Crystal record: AgMo3 (Cmmm)

AgMo3 was modelled from NbMo3 (Cmmm; itself made from Mo by substitution) by replacing Nb by Ag.

How was it computed?
PBE: plane-wave DFT (VASP), gave the structure
SevenNet-l3i5: machine-learned potential, relaxed for itself

Computing times, on virtual CPUs of a shared server
Method | k-points | One run
PBE (VASP) | 15×15×5 | 90 s on 1 CPU
r2SCAN (VASP) | 15×15×5 | 2.3 min on 2 CPUs
SevenNet-l3i5 | n/a | under 1 s on 1 CPU
One run is the wall time to compute the 4-atom cell from scratch, at fixed geometry with those k-points, plus any analysis of its bands, orbitals and charges, which differs between methods.

The plasma energy is the unscreened one, from the bands' slopes on the Fermi surface, which was sampled on a fine grid of its own, and not on the k-mesh. It is not the plasmon's energy, which is shifted by transitions between bands. Among metals that have been measured, Drude fits to optical data mostly come within 10% of such values for simple and noble metals. They are up to about 40% lower for transition metals and their compounds, and lower still for strongly correlated ones. The mean over directions is a root mean square. The product ρλ of resistivity and mean free path follows from the Fermi surface alone, which was sampled on a fine grid of its own, and not on the k-mesh. It assumes one mean free path λ for all electrons, and gives neither ρ nor λ by itself. The smaller it is, the less resistivity a thin film's or wire's surfaces add. As a guide to real films it is rough: among metals that have been measured, fits to resistivity against thickness match it for some, and are larger for most, at times tenfold. The mean over directions is a harmonic one.

Where are the atoms?
data_AgMo3
_symmetry_space_group_name_H-M 'Cmmm'
_symmetry_Int_Tables_number 65
_cell_length_a 3.202
_cell_length_b 4.41
_cell_length_c 9.203
_cell_angle_alpha 90
_cell_angle_beta 90
_cell_angle_gamma 90
loop_
_atom_site_label
_atom_site_fract_x
_atom_site_fract_y
_atom_site_fract_z
Ag1 0 0.5 0
Mo1 0 0 0.2621
Mo2 0 0.5 0.5

What is known of its stability?
At 0 K, PBE finds no imaginary vibration at the zone centre. In PBE it is unstable against its elements.

What does the calculation predict?
Property | PBE | SevenNet-l3i5
Formation energy (eV/atom) | 0.244 | 0.234
Volume per atom (Å³) | 16.25 | 16.34
Drude plasma energy (mean over directions), in eV | 6.40 | n/a
Resistivity times mean free path, ρλ (mean over directions), in 10⁻¹⁶ Ω m² | 8.06 | n/a

It has no band gap in PBE, and the states at the Fermi level are mainly Mo d.